Monoclinic Ca2MoWO8 from first principles

This crystal was built from CaWO4 (I41/a) by making a 2 + 2 superlattice of W and Mo (001) planes.

How was it computed?
We optimised the atoms and lattice with plane-wave r2SCAN in VASP, keeping the symmetry. For comparison we relaxed it with the hybrid HSE06 (VASP) and PBEsol (GPAW).

Computing times, on virtual CPUs of a shared Intel Xeon server
Method | k-points | One run
r2SCAN (VASP) | 4×4×2 | not given
PBEsol (GPAW) | 4×4×2 | 5.6 min on 8 CPUs
SCAN (VASP) | 4×4×2 | not given
MVS (VASP) | 4×4×2 | not given
HSE06 (VASP) | 3×3×2 | not given
TPSSh (VASP) | 3×3×1 | not given
One run is the wall time to compute the 24-atom cell from scratch, at fixed geometry with those k-points, plus any analysis of its bands, orbitals and charges, which differs between methods. Semilocal runs correct the energies, forces and stresses of HSE06 (VASP) for a coarse k-mesh, and a single run's time leaves them out.

Spin-orbit coupling is left out of the properties listed below, though the crystal holds W. The HSE06 k-mesh is coarse, which can put its gap about 0.05 eV off.

Where are the atoms?
data_Ca2MoWO8
_symmetry_space_group_name_H-M 'P2/c'
_symmetry_Int_Tables_number 13
_cell_length_a 5.249
_cell_length_b 11.377
_cell_length_c 5.247
_cell_angle_alpha 90
_cell_angle_beta 90.04
_cell_angle_gamma 90
loop_
_atom_site_label
_atom_site_fract_x
_atom_site_fract_y
_atom_site_fract_z
O1 0.1523 0.7102 0.4909
O2 0.347 0.211 0.5072
O3 0.2411 0.5399 0.0991
O4 0.2574 0.0388 0.9048
Ca1 0.5 0.375 0.25
Ca2 0 0.1251 0.25
Mo1 0 0.625 0.25
W1 0.5 0.1247 0.75

What does the calculation predict?
Band gap (eV): r2SCAN gives 3.88, HSE06 gives 5.17, PBEsol gives 3.49
Formation energy (eV/atom): r2SCAN gives −2.834, HSE06 gives −2.630, PBEsol gives −2.642
Volume per atom (Å³): r2SCAN gives 13.06, HSE06 gives 13.19, PBEsol gives 12.77
Harmonic-mean electron mass (m_e): r2SCAN gives 3.392

In r2SCAN the gap is direct in this ordered cell; the valence edge is mainly O p; the conduction edge is mainly Mo d.

What has been measured?
A sample of this composition has been made, with a cell that fits I41/a (Murai et al., 2023).

What is known of its stability?
At 0 K, the machine-learned potential PET-OMat-S finds no imaginary vibration at the zone centre.